Computed properties of BiSb5Se6Te3 (Cm)

The starting structure is that of Sb2Se2Te (R-3m), with 1/6 of the Sb replaced by Bi in one ordered arrangement.

Our DFT code relaxed the cell in r2SCAN+D3(BJ), with our DFT code's soft PAW datasets, plane waves to 500 eV, Gaussian smearing of 0.02 eV. That geometry also served for the hybrid HSE06+D3(BJ) (our DFT code). A copy was also relaxed with rVV10 (our DFT code).

Computing times, on virtual CPUs of a shared AMD EPYC server
Method | k-points | One run
r2SCAN+D3(BJ) (our DFT code) | 6×6×6 | 2.9 min on 4 CPUs
r2SCAN+D3(BJ) (VASP) | 6×6×6 | not given
rVV10 (our DFT code) | 6×6×6 | 3.2 min on 2 CPUs
rMS-RPBEl (VASP) | 6×6×6 | not given
r2SCAN+D3(BJ)-ATM+SOC (our DFT code) | 6×6×6 | 3.3 min on 12 CPUs
HSE06+D3(BJ) (our DFT code) | 4×4×4 | 2 min on 8 CPUs
One run is the wall time to compute the 15-atom cell from scratch, at fixed geometry with those k-points, plus any analysis of its bands, orbitals and charges, which differs between methods. Semilocal runs correct the energies, forces and stresses of HSE06+D3(BJ) (our DFT code) for a coarse k-mesh, and a single run's time leaves them out.

Spin-orbit coupling is left out of the properties listed below, though the crystal holds Bi, Sb and Te. The HSE06+D3(BJ) k-mesh is coarse, which can put its gap about 0.05 eV off.

The crystal is monoclinic (Cm). Its primitive cell in extended XYZ format, in Å:
15
Lattice="0 -4.1295 0 -9.9366 2.0647 -0.0355 -1.2498 2.0647 -10.671" pbc="T T T"
Se -3.705 -2.065 -0.868
Se -6.681 -2.065 -2.829
Se -4.078 0 -4.325
Se -7.12 0 -6.367
Se -4.538 2.065 -7.769
Se -7.508 2.065 -9.926
Sb -2.338 0 -2.169
Sb -8.007 0 -1.479
Sb -2.732 -2.065 -5.682
Sb -8.449 2.065 -5.008
Sb -8.855 0 -8.58
Te -9.905 -2.065 -0.053
Te -10.329 0 -3.584
Te -10.756 2.065 -7.137
Bi -3.177 0 -9.239

Band gap (eV): r2SCAN+D3(BJ) gives 0.58, HSE06+D3(BJ) gives 0.78, rVV10 gives 0.18
Formation energy (eV/atom): r2SCAN+D3(BJ) gives −0.219, rVV10 gives −0.200
Volume per atom (Å³): r2SCAN+D3(BJ) gives 29.18, rVV10 gives 30.38
Harmonic-mean electron mass (m_e): r2SCAN+D3(BJ) gives 0.119, HSE06+D3(BJ) gives 0.119

In r2SCAN+D3(BJ) the gap is indirect; the valence edge is mainly Se p; the conduction edge is mainly Sb p.

At 0 K, the machine-learned potential MACE-MPA-0+D3(BJ) finds no imaginary vibration in a supercell of 60 atoms.